Relaxed structures: MgCd4Se3Te2

In MgCd4Se3Te2, one Cd atom in 12 (site 4 of 4) was replaced by Li or Ga. All runs used one cell of 30 atoms, in which the atoms and the lattice relaxed.

MgCd4Se3Te2 (Cm), relaxed in PBEsol (VASP):
{"group": "Cm", "cell": {"a": 14.595, "b": 4.418, "c": 10.782, "beta": 119.86}, "sites": [["Cd", "2a", 0.2071, 0, 0.8021], ["Cd", "2a", 0.3088, 0.5, 0.1989], ["Cd", "2a", 0.386, 0, 0.5778], ["Cd", "2a", 0.497, 0.5, 0.0016], ["Mg", "2a", 0.1012, 0.5, 0.4214], ["Se", "2a", 0.1942, 0, 0.5477], ["Se", "2a", 0.2997, 0.5, 0.9475], ["Se", "2a", 0.4035, 0, 0.3447], ["Te", "2a", 0.1061, 0.5, 0.1661], ["Te", "2a", 0.4965, 0.5, 0.7423]]}

MgCd4Se3Te2 (Cm), relaxed in PBE (CP2K):
{"group": "Cm", "cell": {"a": 14.886, "b": 4.503, "c": 11.001, "beta": 119.8}, "sites": [["Cd", "2a", 0.2065, 0, 0.8014], ["Cd", "2a", 0.3085, 0.5, 0.1986], ["Cd", "2a", 0.3874, 0, 0.5796], ["Cd", "2a", 0.4973, 0.5, 0.0026], ["Mg", "2a", 0.1, 0.5, 0.4198], ["Se", "2a", 0.1945, 0, 0.5474], ["Se", "2a", 0.2998, 0.5, 0.9474], ["Se", "2a", 0.4032, 0, 0.3451], ["Te", "2a", 0.106, 0.5, 0.1651], ["Te", "2a", 0.4967, 0.5, 0.7431]]}

Li substituting for Cd (site 4 of 4) in MgCd4Se3Te2 (Cm), 1 in 12, relaxed in PBEsol (VASP):
30
Lattice="-7.3018 6.445 -0.0398 7.3018 6.445 0.0398 5.2592 0 -9.4391" pbc="T T T"
Cd 5.29 4.297 -9.353
Cd -1.899 6.46 -9.45
Cd 5.402 8.578 -9.41
Se 7.893 4.297 -8.949
Se 0.646 6.371 -8.942
Se 7.948 8.667 -8.902
Li 1.056 4.297 -7.578
Cd 8.48 6.482 -7.582
Cd 1.178 8.556 -7.621
Te -3.358 6.428 -7.07
Te 3.782 4.297 -7.046
Te 3.944 8.611 -7.03
Cd 4.732 2.202 -5.468
Cd 4.732 6.391 -5.468
Cd 4.79 10.742 -5.371
Se 0.083 4.297 -5.26
Se 7.351 6.448 -5.169
Se 0.049 8.59 -5.209
Mg 0.741 2.189 -3.993
Mg 0.741 6.405 -3.993
Mg 0.756 10.742 -3.975
Se 3.227 2.143 -3.287
Se 3.227 6.451 -3.287
Se 3.226 10.742 -3.251
Cd 3.826 4.297 -1.869
Cd -3.487 6.462 -1.853
Cd 3.815 8.577 -1.813
Te -0.683 2.15 -1.572
Te -0.683 6.444 -1.572
Te -0.684 10.742 -1.563

Ga substituting for Cd (site 4 of 4) in MgCd4Se3Te2 (Cm), 1 in 12, relaxed in PBEsol (VASP):
30
Lattice="-7.2683 6.6642 0.0185 7.2683 6.6642 -0.0185 5.3098 0 -9.3215" pbc="T T T"
Se 7.905 4.443 -8.831
Se 0.709 6.621 -8.751
Se 7.977 8.929 -8.769
Ga 1.222 4.443 -7.52
Cd 8.505 6.643 -7.497
Cd 1.237 8.907 -7.478
Te 3.891 4.443 -6.909
Te -3.271 6.674 -6.901
Te 3.997 8.876 -6.919
Cd 4.707 2.224 -5.381
Cd 4.707 6.662 -5.381
Cd 4.749 11.107 -5.427
Se 0.156 4.443 -5.196
Se 7.345 6.65 -5.107
Se 0.077 8.9 -5.088
Mg 0.778 2.212 -3.955
Mg 0.778 6.674 -3.955
Mg 0.784 11.107 -3.921
Se 3.23 2.218 -3.189
Se 3.23 6.668 -3.189
Se 3.267 11.107 -3.225
Cd 3.825 4.443 -1.849
Cd -3.434 6.656 -1.83
Cd 3.834 8.893 -1.849
Te -0.647 2.221 -1.554
Te -0.647 6.665 -1.554
Te -0.654 11.107 -1.531
Cd 0.002 4.443 -0.012
Cd -7.198 6.666 -0.003
Cd 0.07 8.884 -0.022
